YInAl2N4 (R3m)

YInAl2N4 was built from YScGa2N4 (R3m; itself made from ScN by substitution) by replacing Sc by In, then replacing Ga by Al.

Method
The geometry is from PBEsol (VASP, 520 eV cutoff) under symmetry constraints. Single-point runs followed with LAK (VASP). Values from the machine-learned potential PET-OMAD-S+D3(BJ) follow a separate relaxation.

Computing times, on virtual CPUs of a shared server
Method | k-points | One run
PBEsol (VASP) | 9×9×9 | 2.4 min on 1 CPU
LAK (VASP) | 9×9×9 | 9.2 min on 1 CPU
PET-OMAD-S+D3(BJ) | n/a | under 1 s on 1 CPU
One run is the wall time to compute the 8-atom cell from scratch, at fixed geometry with those k-points, plus any analysis of its bands, orbitals and charges, which differs between methods.

In PBEsol, the valence edge lies off the points of symmetry and was only roughly located, which at times puts the hole mass 10% or more off.

Structure
Trigonal, R3m (No. 160, hexagonal axes), with a = 3.140 Å, c = 30.587 Å
N 3a (0, 0, 0.6346), 3a (0, 0, 0.8738), 3a (0, 0, 0.1152), 3a (0, 0, 0.3751)
In 3a (0, 0, 0.4959)
Al 3a (0, 0, 0.0047), 3a (0, 0, 0.7467)
Y 3a (0, 0, 0.2540)

Y has 6 N at 2.31 to 2.32 Å; Al has 6 N at 2.11 to 2.16 Å; In has 6 N at 2.27 to 2.32 Å.

Properties
Band gap (eV): PBEsol gives 1.15, LAK gives 1.86
Formation energy (eV/atom): PBEsol gives −0.922, PET-OMAD-S+D3(BJ) gives −1.042
Volume per atom (Å³): PBEsol gives 10.88, PET-OMAD-S+D3(BJ) gives 10.59
Bulk modulus (GPa): PET-OMAD-S+D3(BJ) gives 200
Harmonic-mean electron mass (m_e): PBEsol gives 0.476, LAK gives 0.551
Harmonic-mean hole mass (m_e): PBEsol gives 0.65, LAK gives 0.72

In PBEsol the gap is indirect; the valence edge is mainly N p; the conduction edge is mainly Y d.

Stability
At 0 K, PET-OMAD-S+D3(BJ) finds no imaginary vibration in a supercell of 32 atoms.